Relaxed structures: LiAlO2

The amount of Cd in LiAlO2 was varied, by putting it in place of one Li atom in cells of 32 and 16 atoms. In each cell the atoms and the lattice relaxed.

Cd substituting for Li in LiAlO2 (P41212), 12.5% Cd, spin-polarized, relaxed in PBEsol (VASP):
32
Lattice="-5.3064 5.3064 0 -5.1967 -5.1967 0.0113 0.0481 -5.2583 6.4017" pbc="T T T"
Al -4.319 -4.274 0.012
O -4.126 -0.809 0.13
O -9.42 -0.733 0.171
O -3.765 1.83 1.421
O -3.858 -3.371 1.475
Li -6.871 -3.525 1.61
Al -8.813 -1.584 1.61
Al -3.591 -1.609 1.605
Cd -6.831 1.631 1.605
O -1.829 -1.342 1.734
O -7.03 -1.435 1.788
O -4.357 -6.283 3.05
O -4.391 -1.074 3.079
Al -6.123 -6.078 3.208
Li -4.282 -4.178 3.227
Li -4.238 0.974 3.226
O -6.338 -4.313 3.302
Al -6.154 -0.936 3.256
O -6.214 0.811 3.587
O -6.685 -6.956 4.644
O -6.781 -1.754 4.683
Li -3.545 -6.887 4.797
Al -6.94 -3.516 4.752
Li -3.572 -1.607 4.814
O -3.398 -3.678 4.928
Al -1.636 -3.518 4.859
O -8.699 -3.664 4.979
O -5.963 -4.244 6.024
O -6.036 -9.317 6.321
Li -6.126 -6.22 6.385
Li -0.974 -6.177 6.384
Al -4.216 -4.304 6.355

Cd substituting for Li in LiAlO2 (P41212), 25% Cd, relaxed in PBEsol (VASP):
16
Lattice="5.3108 -0.1288 -0.0102 -0.1288 5.3108 -0.0102 -0.0127 -0.0127 6.5428" pbc="T T T"
O 1.002 4.452 0.147
O 1.249 1.858 1.447
Cd 3.655 1.52 1.625
Al 1.543 3.633 1.625
O 3.317 3.926 1.804
O 0.724 4.173 3.104
Li 0.965 0.958 3.311
Al 4.272 4.222 3.296
O 4.301 0.667 3.588
O 3.706 3.356 4.732
Al 3.57 1.593 4.897
Li 1.589 3.574 4.897
O 1.807 1.457 5.062
O 4.496 0.862 6.206
Al 0.94 0.891 6.497
Li 4.205 4.198 6.483
